Relaxed structures: Li2AlO2F

In Li2AlO2F, every Al atom was replaced by Sc, Ga or In. Each began in the structure of Li2AlO2F, and the atoms and the lattice relaxed within its symmetry.

Li2AlO2F (P-3m1), relaxed in PBEsol (VASP):
{"group": "P-3m1", "cell": {"a": 2.807, "c": 7.048}, "sites": [["Al", "1a", 0, 0, 0], ["F", "1b", 0, 0, 0.5], ["Li", "2d", "1/3", "2/3", 0.3363], ["O", "2d", "1/3", "2/3", 0.8549]]}

Li2AlO2F (P-3m1), relaxed in LDA (GPAW):
{"group": "P-3m1", "cell": {"a": 2.785, "c": 6.968}, "sites": [["Al", "1a", 0, 0, 0], ["F", "1b", 0, 0, 0.5], ["Li", "2d", "1/3", "2/3", 0.3368], ["O", "2d", "1/3", "2/3", 0.8541]]}

Li2AlO2F (P-3m1), relaxed in LAK (VASP):
{"group": "P-3m1", "cell": {"a": 2.806, "c": 7.031}, "sites": [["Al", "1a", 0, 0, 0], ["F", "1b", 0, 0, 0.5], ["Li", "2d", "1/3", "2/3", 0.3374], ["O", "2d", "1/3", "2/3", 0.8553]]}

Li2ScO2F (P-3m1), relaxed in PBEsol (VASP):
{"group": "P-3m1", "cell": {"a": 3.051, "c": 7.119}, "sites": [["F", "1b", 0, 0, 0.5], ["Li", "2d", "1/3", "2/3", 0.3439], ["O", "2d", "1/3", "2/3", 0.8405], ["Sc", "1a", 0, 0, 0]]}

Li2ScO2F (P-3m1), relaxed in LDA (GPAW):
{"group": "P-3m1", "cell": {"a": 3.013, "c": 6.99}, "sites": [["F", "1b", 0, 0, 0.5], ["Li", "2d", "1/3", "2/3", 0.3445], ["O", "2d", "1/3", "2/3", 0.8398], ["Sc", "1a", 0, 0, 0]]}

Li2ScO2F (P-3m1), relaxed in LAK (VASP):
{"group": "P-3m1", "cell": {"a": 3.081, "c": 7.114}, "sites": [["F", "1b", 0, 0, 0.5], ["Li", "2d", "1/3", "2/3", 0.3467], ["O", "2d", "1/3", "2/3", 0.8385], ["Sc", "1a", 0, 0, 0]]}

Li2GaO2F (P-3m1), relaxed in PBEsol (VASP):
{"group": "P-3m1", "cell": {"a": 2.903, "c": 7.107}, "sites": [["F", "1b", 0, 0, 0.5], ["Ga", "1a", 0, 0, 0], ["Li", "2d", "1/3", "2/3", 0.3401], ["O", "2d", "1/3", "2/3", 0.8465]]}

Li2GaO2F (P-3m1), relaxed in LDA (GPAW):
{"group": "P-3m1", "cell": {"a": 2.887, "c": 7.021}, "sites": [["F", "1b", 0, 0, 0.5], ["Ga", "1a", 0, 0, 0], ["Li", "2d", "1/3", "2/3", 0.3415], ["O", "2d", "1/3", "2/3", 0.8439]]}

Li2GaO2F (P-3m1), relaxed in LAK (VASP):
{"group": "P-3m1", "cell": {"a": 2.916, "c": 7.079}, "sites": [["F", "1b", 0, 0, 0.5], ["Ga", "1a", 0, 0, 0], ["Li", "2d", "1/3", "2/3", 0.3418], ["O", "2d", "1/3", "2/3", 0.846]]}

Li2InO2F (P-3m1), relaxed in PBEsol (VASP):
{"group": "P-3m1", "cell": {"a": 3.123, "c": 7.236}, "sites": [["F", "1b", 0, 0, 0.5], ["In", "1a", 0, 0, 0], ["Li", "2d", "1/3", "2/3", 0.3488], ["O", "2d", "1/3", "2/3", 0.8303]]}

Li2InO2F (P-3m1), relaxed in LDA (GPAW):
{"group": "P-3m1", "cell": {"a": 3.086, "c": 7.094}, "sites": [["F", "1b", 0, 0, 0.5], ["In", "1a", 0, 0, 0], ["Li", "2d", "1/3", "2/3", 0.3497], ["O", "2d", "1/3", "2/3", 0.8295]]}

Li2InO2F (P-3m1), relaxed in LAK (VASP):
{"group": "P-3m1", "cell": {"a": 3.147, "c": 7.218}, "sites": [["F", "1b", 0, 0, 0.5], ["In", "1a", 0, 0, 0], ["Li", "2d", "1/3", "2/3", 0.3504], ["O", "2d", "1/3", "2/3", 0.8302]]}

Li2GaO2F (P-3m1), held on the lattice of Li2AlO2F, relaxed in r2SCAN (VASP):
{"group": "P-3m1", "cell": {"a": 2.798, "c": 7.01}, "sites": [["F", "1b", 0, 0, 0.5], ["Ga", "1a", 0, 0, 0], ["Li", "2d", "1/3", "2/3", 0.3422], ["O", "2d", "1/3", "2/3", 0.8417]]}

Li2GaO2F (P-3m1), held on the lattice of Li2AlO2F, relaxed in PBEsol (VASP):
{"group": "P-3m1", "cell": {"a": 2.807, "c": 7.048}, "sites": [["F", "1b", 0, 0, 0.5], ["Ga", "1a", 0, 0, 0], ["Li", "2d", "1/3", "2/3", 0.3412], ["O", "2d", "1/3", "2/3", 0.842]]}

Li2GaO2F (P-3m1), held on the lattice of Li2AlO2F, relaxed in LDA (GPAW):
{"group": "P-3m1", "cell": {"a": 2.785, "c": 6.968}, "sites": [["F", "1b", 0, 0, 0.5], ["Ga", "1a", 0, 0, 0], ["Li", "2d", "1/3", "2/3", 0.3427], ["O", "2d", "1/3", "2/3", 0.8384]]}

Li2GaO2F (P-3m1), held on the lattice of Li2AlO2F, relaxed in LAK (VASP):
{"group": "P-3m1", "cell": {"a": 2.806, "c": 7.03}, "sites": [["F", "1b", 0, 0, 0.5], ["Ga", "1a", 0, 0, 0], ["Li", "2d", "1/3", "2/3", 0.342], ["O", "2d", "1/3", "2/3", 0.8414]]}
